Relaxed structures: Na2TlInS4

In Na2TlInS4, one S atom in 16 (next to 2 In, 3 Na and 1 Tl) was replaced by As or Se. All runs used one cell of 32 atoms, in which the atoms and the lattice relaxed.

Na2TlInS4 (P2/m), relaxed in r2SCAN+D3(BJ)+SOC (our DFT code):
{"group": "P2/m", "cell": {"a": 6.668, "b": 3.843, "c": 6.946, "beta": 108.67}, "sites": [["In", "1g", 0.5, 0, 0.5], ["Na", "1a", 0, 0, 0], ["Na", "1e", 0.5, 0.5, 0], ["S", "2m", 0.2489, 0, 0.7267], ["S", "2n", 0.2649, 0.5, 0.2749], ["Tl", "1f", 0, 0.5, 0.5]]}

Na2TlInS4 (P2/m), relaxed in B3LYP+SOC (our DFT code):
{"group": "P2/m", "cell": {"a": 6.813, "b": 3.925, "c": 7.114, "beta": 108.66}, "sites": [["In", "1g", 0.5, 0, 0.5], ["Na", "1a", 0, 0, 0], ["Na", "1e", 0.5, 0.5, 0], ["S", "2m", 0.2474, 0, 0.7221], ["S", "2n", 0.2667, 0.5, 0.279], ["Tl", "1f", 0, 0.5, 0.5]]}

As substituting for S (next to 2 In, 3 Na and 1 Tl) in Na2TlInS4 (P2/m), 1 in 16, relaxed in r2SCAN (our DFT code):
32
Lattice="4.4364 0 6.647 -6.6813 7.8653 0.0235 -6.6813 -7.8653 0.0235" pbc="T T T"
Na -3.344 -2.03 0.03
Na -6.669 0.008 0.031
Na -3.352 1.966 0.013
Na -6.669 3.925 0.031
Na -10.025 -1.902 0.053
S -2.326 -0.058 1.797
S -5.542 1.966 1.848
S -2.326 3.991 1.797
As -5.548 -5.899 1.937
S -2.285 -3.946 1.875
S -5.561 -1.931 1.859
S -8.966 0.013 1.899
S -5.561 5.864 1.859
Tl -1.117 -1.94 3.336
In -4.474 0.011 3.283
Tl -1.103 1.966 3.34
In -4.474 3.922 3.283
In -4.489 -3.847 3.4
Tl -7.798 -1.993 3.359
Tl -7.818 1.966 3.387
In -4.489 7.78 3.4
S -3.392 -1.938 4.81
S -6.605 0.035 4.842
S -3.296 1.966 4.75
S -6.605 3.898 4.842
S -3.392 5.87 4.81
S -3.403 -5.899 4.882
S -6.637 -3.826 4.948
S 0.045 -0.106 4.925
Na -2.285 -3.828 6.609
Na -5.465 1.966 6.613
Na -2.285 7.76 6.609

As substituting for S (next to 2 In, 3 Na and 1 Tl) in Na2TlInS4 (P2/m), 1 in 16, relaxed in PBEsol (our DFT code):
32
Lattice="4.394 0 6.6357 -6.6332 7.8126 0.034 -6.6332 -7.8126 0.034" pbc="T T T"
Na -3.319 -2.013 0.038
Na -6.624 0.008 0.042
Na -3.327 1.953 0.022
Na -6.624 3.899 0.042
Na -9.952 -1.894 0.072
S -2.306 -0.051 1.809
S -2.306 3.957 1.809
As -5.503 -5.859 1.938
S -2.276 -3.919 1.883
S -5.526 -1.918 1.87
S -8.91 0.013 1.917
S -5.512 1.953 1.859
S -5.526 5.824 1.87
Tl -1.114 -1.928 3.334
In -4.446 0.013 3.289
In -4.446 3.893 3.289
In -4.464 -3.823 3.407
Tl -7.747 -1.978 3.368
Tl -7.771 1.953 3.396
Tl -1.092 1.953 3.351
In -4.464 7.729 3.407
S -3.283 1.953 4.749
S -3.372 -1.922 4.806
S -6.565 0.03 4.841
S -6.565 3.876 4.841
S -3.372 5.829 4.806
S -3.389 -5.859 4.876
S 0.035 -0.102 4.918
S -6.598 -3.804 4.952
Na -2.276 -3.807 6.604
Na -5.438 1.953 6.613
Na -2.276 7.713 6.604

As substituting for S (next to 2 In, 3 Na and 1 Tl) in Na2TlInS4 (P2/m), 1 in 16, relaxed in SG4 (VASP):
32
Lattice="4.3787 0 6.6471 -6.612 7.7896 0.0352 -6.612 -7.7896 0.0352" pbc="T T T"
Na -3.307 -2.006 0.039
Na -6.604 0.008 0.046
Na -3.315 1.947 0.024
Na -6.604 3.887 0.046
Na -9.919 -1.889 0.074
S -2.293 -0.049 1.818
S -2.293 3.943 1.818
As -5.482 -5.842 1.939
S -2.271 -3.907 1.89
S -5.505 -1.911 1.878
S -8.883 0.012 1.926
S -5.495 1.947 1.867
S -5.505 5.806 1.878
Tl -1.11 -1.923 3.339
In -4.43 0.015 3.297
In -4.43 3.88 3.297
In -4.453 -3.807 3.414
Tl -7.722 -1.972 3.374
Tl -7.749 1.947 3.402
Tl -1.085 1.947 3.361
In -4.453 7.701 3.414
S -3.362 -1.914 4.814
S -6.548 0.029 4.845
S -3.275 1.947 4.756
S -6.548 3.866 4.845
S -3.362 5.808 4.814
S -3.386 -5.842 4.874
S 0.031 -0.101 4.924
S -6.581 -3.793 4.959
Na -2.267 -3.801 6.617
Na -5.429 1.947 6.626
Na -2.267 7.696 6.617

As substituting for S (next to 2 In, 3 Na and 1 Tl) in Na2TlInS4 (P2/m), 1 in 16, relaxed in r2SCAN+D3(BJ)+SOC (our DFT code):
32
Lattice="4.4079 0 6.5707 -6.6369 7.8084 0.0222 -6.6369 -7.8084 0.0222" pbc="T T T"
Na -3.32 -2.017 0.029
Na -6.632 0.008 0.028
Na -3.333 1.952 0.014
Na -6.632 3.896 0.028
Na -9.957 -1.887 0.051
S -2.264 -3.917 1.841
S -5.527 -1.918 1.823
S -2.305 -0.055 1.763
S -5.51 1.952 1.814
S -2.305 3.959 1.763
S -5.527 5.823 1.823
As -5.517 -5.856 1.886
S -8.901 0.013 1.864
In -4.444 0.01 3.246
In -4.444 3.894 3.246
Tl -7.745 -1.982 3.319
Tl -1.108 -1.923 3.297
Tl -1.094 1.952 3.298
In -4.456 -3.828 3.359
Tl -7.765 1.952 3.35
In -4.456 7.732 3.359
S -3.271 1.952 4.708
S -3.376 -5.856 4.841
S -3.366 -1.923 4.766
S -6.565 0.032 4.801
S -6.565 3.872 4.801
S -3.366 5.827 4.766
S -6.595 -3.806 4.9
S 0.042 -0.098 4.878
Na -2.265 -3.801 6.534
Na -5.426 1.952 6.541
Na -2.265 7.706 6.534

As substituting for S (next to 2 In, 3 Na and 1 Tl) in Na2TlInS4 (P2/m), 1 in 16, relaxed in HSE06 (our DFT code):
32
Lattice="4.4228 0 6.6591 -6.6682 7.8627 0.0285 -6.6682 -7.8627 0.0285" pbc="T T T"
Na -3.338 -2.029 0.034
Na -6.651 0.009 0.038
Na -3.346 1.966 0.015
Na -6.651 3.922 0.038
Na -10.007 -1.902 0.062
S -2.316 -0.067 1.823
S -2.316 3.998 1.823
S -2.278 -3.945 1.915
S -5.556 -1.929 1.879
S -8.946 0.014 1.943
S -5.53 1.966 1.863
S -5.556 5.861 1.879
As -5.538 -5.897 1.994
Tl -1.117 -1.939 3.34
In -4.466 0.014 3.285
Tl -1.111 1.966 3.347
In -4.466 3.917 3.285
In -4.482 -3.814 3.424
Tl -7.785 -1.992 3.369
Tl -7.802 1.966 3.397
In -4.482 7.745 3.424
S -3.28 1.966 4.742
S -3.382 -1.927 4.813
S -6.597 0.048 4.831
S -6.597 3.884 4.831
S -3.382 5.858 4.813
S -3.422 -5.897 4.868
S -6.636 -3.8 4.942
S 0.032 -0.132 4.914
Na -2.287 -3.816 6.619
Na -5.463 1.966 6.632
Na -2.287 7.748 6.619

Se substituting for S (next to 2 In, 3 Na and 1 Tl) in Na2TlInS4 (P2/m), 1 in 16, relaxed in r2SCAN (our DFT code):
32
Lattice="4.4883 0 6.6746 -6.7295 7.7631 0.0039 -6.7295 -7.7631 0.0039" pbc="T T T"
Na -3.372 -1.954 0.01
Na -10.101 -1.927 0.014
Na -6.72 0.003 0.014
Na -3.363 1.941 0.008
Na -6.72 3.878 0.014
Se -5.574 -5.822 1.791
S -2.309 -0.011 1.845
S -2.309 3.893 1.845
S -2.282 -3.877 1.861
S -5.558 -1.937 1.86
S -9.011 -0.005 1.865
S -5.564 1.941 1.855
S -5.558 5.819 1.86
Tl -7.841 -1.95 3.34
Tl -1.111 -1.931 3.336
In -4.494 0.002 3.326
In -4.494 3.88 3.326
In -4.47 -3.848 3.375
Tl -7.853 1.941 3.361
Tl -1.141 1.941 3.353
In -4.47 7.729 3.375
S -3.417 -5.822 4.836
S -3.412 -1.922 4.834
S -6.672 0.002 4.838
S -3.399 1.941 4.816
S -6.672 3.88 4.838
S -3.412 5.804 4.834
S -6.68 -3.869 4.854
S 0.049 -0.012 4.85
Na -2.275 -3.827 6.634
Na -5.538 1.941 6.642
Na -2.275 7.709 6.634

Se substituting for S (next to 2 In, 3 Na and 1 Tl) in Na2TlInS4 (P2/m), 1 in 16, relaxed in PBEsol (our DFT code):
32
Lattice="4.4595 0 6.6669 -6.6874 7.7157 0.0047 -6.6874 -7.7157 0.0047" pbc="T T T"
Na -10.038 -1.915 0.015
Na -3.351 -1.943 0.011
Na -6.678 0.004 0.016
Na -3.342 1.929 0.01
Na -6.678 3.854 0.016
Se -5.537 -5.787 1.792
S -2.268 -3.853 1.867
S -5.524 -1.927 1.862
S -8.956 -0.005 1.872
S -2.294 -0.01 1.85
S -5.532 1.929 1.857
S -2.294 3.868 1.85
S -5.524 5.785 1.862
Tl -7.792 -1.938 3.338
Tl -1.105 -1.92 3.333
In -4.467 0.002 3.323
Tl -1.134 1.929 3.35
In -4.467 3.856 3.323
In -4.443 -3.824 3.373
Tl -7.806 1.929 3.358
In -4.443 7.682 3.373
S -3.395 -5.787 4.828
S -6.639 -3.847 4.843
S -3.39 -1.908 4.825
S -6.632 0.001 4.827
S 0.048 -0.011 4.838
S -3.38 1.929 4.807
S -6.632 3.857 4.827
S -3.39 5.765 4.825
Na -2.263 -3.803 6.625
Na -5.502 1.929 6.634
Na -2.263 7.661 6.625

Se substituting for S (next to 2 In, 3 Na and 1 Tl) in Na2TlInS4 (P2/m), 1 in 16, relaxed in SG4 (VASP):
32
Lattice="4.4477 0 6.6777 -6.6697 7.694 0.0047 -6.6697 -7.694 0.0047" pbc="T T T"
Na -10.012 -1.91 0.015
Na -3.342 -1.937 0.011
Na -6.659 0.004 0.017
Na -3.332 1.924 0.01
Na -6.659 3.843 0.017
Se -5.521 -5.771 1.798
S -2.262 -3.842 1.873
S -5.509 -1.922 1.869
S -8.931 -0.005 1.878
S -2.286 -0.01 1.857
S -5.518 1.924 1.863
S -2.286 3.857 1.857
S -5.509 5.769 1.869
Tl -7.771 -1.933 3.343
Tl -1.102 -1.914 3.338
In -4.456 0.002 3.328
In -4.456 3.845 3.328
In -4.43 -3.812 3.379
Tl -7.785 1.924 3.362
Tl -1.132 1.924 3.356
In -4.43 7.659 3.379
S -3.386 -5.771 4.832
S -6.622 -3.837 4.847
S -3.38 -1.901 4.83
S -6.616 0.001 4.83
S 0.047 -0.01 4.842
S -3.372 1.924 4.811
S -6.616 3.846 4.83
S -3.38 5.748 4.83
Na -2.256 -3.793 6.636
Na -5.489 1.924 6.644
Na -2.256 7.64 6.636

Se substituting for S (next to 2 In, 3 Na and 1 Tl) in Na2TlInS4 (P2/m), 1 in 16, relaxed in r2SCAN+D3(BJ)+SOC (our DFT code):
32
Lattice="4.4585 0 6.5988 -6.6842 7.7111 0.0035 -6.6842 -7.7111 0.0035" pbc="T T T"
Na -10.032 -1.914 0.013
Na -3.348 -1.942 0.01
Na -6.676 0.003 0.013
Na -3.342 1.928 0.009
Na -6.676 3.852 0.013
Se -5.538 -5.783 1.756
S -2.262 -3.851 1.828
S -5.524 -1.925 1.824
S -8.947 -0.004 1.831
S -2.288 -0.011 1.81
S -5.53 1.928 1.819
S -2.288 3.867 1.81
S -5.524 5.78 1.824
In -4.44 -3.823 3.337
Tl -7.788 -1.938 3.301
Tl -1.103 -1.918 3.298
In -4.464 0.002 3.287
Tl -7.801 1.928 3.324
Tl -1.132 1.928 3.314
In -4.464 3.853 3.287
In -4.44 7.679 3.337
S -3.39 -5.783 4.797
S -6.639 -3.844 4.812
S -3.386 -1.907 4.792
S -6.631 0.002 4.796
S 0.045 -0.012 4.808
S -3.372 1.928 4.774
S -6.631 3.854 4.796
S -3.386 5.763 4.792
Na -2.26 -3.799 6.559
Na -5.498 1.928 6.567
Na -2.26 7.655 6.559

Se substituting for S (next to 2 In, 3 Na and 1 Tl) in Na2TlInS4 (P2/m), 1 in 16, relaxed in HSE06 (our DFT code):
32
Lattice="4.4755 0 6.6955 -6.7124 7.744 0.0054 -6.7124 -7.744 0.0054" pbc="T T T"
Na -3.364 -1.95 0.011
Na -10.076 -1.922 0.016
Na -6.701 0.003 0.016
Na -3.354 1.936 0.009
Na -6.701 3.869 0.016
Se -5.566 -5.808 1.817
S -2.269 -3.868 1.891
S -5.548 -1.933 1.885
S -8.982 -0.004 1.896
S -2.298 -0.012 1.874
S -5.554 1.936 1.879
S -2.298 3.884 1.874
S -5.548 5.805 1.885
Tl -1.109 -1.927 3.346
In -4.484 0.001 3.337
In -4.484 3.871 3.337
In -4.459 -3.837 3.39
Tl -7.821 -1.945 3.351
Tl -7.834 1.936 3.374
Tl -1.141 1.936 3.365
In -4.459 7.709 3.39
S -3.406 -5.808 4.835
S -6.672 -3.858 4.849
S -3.399 -1.918 4.834
S -6.662 0.003 4.832
S 0.041 -0.014 4.844
S -3.387 1.936 4.815
S -6.662 3.869 4.832
S -3.399 5.79 4.834
Na -2.271 -3.819 6.655
Na -5.526 1.936 6.663
Na -2.271 7.691 6.655

Se substituting for S (next to 2 In, 3 Na and 1 Tl) in Na2TlInS4 (P2/m), 1 in 16, relaxed in B3LYP+SOC (our DFT code):
32
Lattice="4.5526 0 6.7583 -6.8282 7.8816 0.0056 -6.8282 -7.8816 0.0056" pbc="T T T"
Na -10.251 -1.956 0.016
Na -3.423 -1.985 0.011
Na -6.815 0.003 0.016
Na -3.412 1.97 0.009
Na -6.815 3.938 0.016
Se -5.666 -5.911 1.836
S -2.313 -3.938 1.905
S -5.643 -1.967 1.898
S -9.141 -0.002 1.911
S -2.346 -0.016 1.885
S -5.644 1.97 1.89
S -2.346 3.957 1.885
S -5.643 5.908 1.898
In -4.537 -3.904 3.426
Tl -7.956 -1.981 3.381
Tl -1.128 -1.96 3.376
In -4.561 0.001 3.364
Tl -7.968 1.97 3.406
Tl -1.161 1.97 3.396
In -4.561 3.94 3.364
In -4.537 7.845 3.426
S -3.468 -5.911 4.889
S -6.785 -3.921 4.903
S -3.461 -1.958 4.886
S -6.768 0.006 4.882
S 0.044 -0.02 4.897
S -3.442 1.97 4.863
S -6.768 3.935 4.882
S -3.461 5.898 4.886
Na -2.311 -3.885 6.714
Na -5.618 1.97 6.723
Na -2.311 7.826 6.714
